MnCuAl4 (I422)

The starting structure is that of Al2Cu (I4/mcm), with 1/2 of the Cu replaced by Mn in one ordered arrangement.

How was it computed?
The geometry is from PBE (Quantum ESPRESSO, 50 Ry cutoff) under symmetry constraints. Single-point runs followed with SCAN (GPAW). Values from the machine-learned potential SevenNet-0 follow a separate relaxation.

Computing times, on virtual CPUs of a shared server
Method | k-points | One run
PBE (Quantum ESPRESSO) | 10×10×10 | 2.9 min on 8 CPUs
SCAN (GPAW) | 10×10×10 | not given
SevenNet-0 | n/a | under 1 s on 1 CPU
One run is the wall time to compute the 6-atom cell from scratch, at fixed geometry with those k-points, plus any analysis of its bands, orbitals and charges, which differs between methods.

The density of states is a broadened average over interpolated bands, and can be 20% or more from the value at the Fermi level itself. The formation energy's elemental references include antiferromagnetic fcc Mn. Bulk MnCuAl4 was computed with parallel spins. At its relaxed geometry under PBE, one antiparallel start ends about 70 meV per magnetic atom higher, and no other order was tried.

What does the calculation predict?
Property | Method and value
Formation energy (eV/atom) | PBE gives −0.189, SevenNet-0 gives −0.234
Spin moment per atom (μB) | PBE gives 0.19, SCAN gives 0.23
Volume per atom (Å³) | PBE gives 15.41, SevenNet-0 gives 15.17
Bulk modulus (GPa) | SevenNet-0 gives 84
Density of states at E_F (states/eV per atom) | PBE gives 0.37, SCAN gives 0.28

It has no band gap in PBE.

What is known of its stability?
At 0 K, SevenNet-0 finds no imaginary vibration in a supercell of 48 atoms.

Where are the atoms?
The crystal is tetragonal (I422). Its primitive cell in POSCAR format:
MnCuAl4
1.0
-2.9666 2.9666 2.6265
2.9666 -2.9666 2.6265
2.9666 2.9666 -2.6265
Al Mn Cu
4 1 1
Direct
0.548 0.452 0.5
0.452 0.952 0.9041
0.048 0.548 0.0959
0.952 0.048 0.5
0.5 0.5 0
0 0 0